Ga6As5Sb (R3)

The starting structure is that of GaAs (P6_3mc), with 1/6 of the As replaced by Sb in one ordered arrangement.

Method
Structure relaxed by r2SCAN in the program VASP. Relaxed separately: PBEsol (GPAW) and the machine-learned potential PET-OMAD-S.

Computing times, on virtual CPUs of a shared server
Method | k-points | One run
r2SCAN (VASP) | 5×5×5 | not given
r2SCAN (GPAW) | 5×5×5 | 5.8 min on 8 CPUs
PBEsol (GPAW) | 5×5×5 | 3.5 min on 4 CPUs
r2SCAN+D3(BJ) (GPAW) | 5×5×5 | 5.2 min on 6 CPUs
PET-OMAD-S | n/a | under 1 s on 1 CPU
One run is the wall time to compute the 12-atom cell from scratch, at fixed geometry with those k-points, plus any analysis of its bands, orbitals and charges, which differs between methods.

Structure
The crystal is trigonal (R3). Its primitive cell in extended XYZ format, in Å:
12
Lattice="3.5059 -2.0241 -6.6798 -3.5059 -2.0241 -6.6798 0 4.0483 -6.6798" pbc="T T T"
Ga -1.21 -1.91 -13.328
Ga 0 0 -3.436
Ga -1.049 2.003 -13.328
Ga 0 0 -16.748
Ga 2.259 -0.093 -13.328
Ga 0 0 -9.968
As 2.307 -0.007 -10.862
As -1.159 -1.995 -10.862
As 0 0 -14.247
As -1.148 2.001 -10.862
As 0 0 -7.485
Sb 0 0 -0.831

Properties
Property | Method and value
Formation energy (eV/atom) | PBEsol gives −0.259, PET-OMAD-S gives −0.265
Bulk modulus (GPa) | PET-OMAD-S gives 60

Stability
At 0 K, PET-OMAD-S finds no imaginary vibration at the zone centre.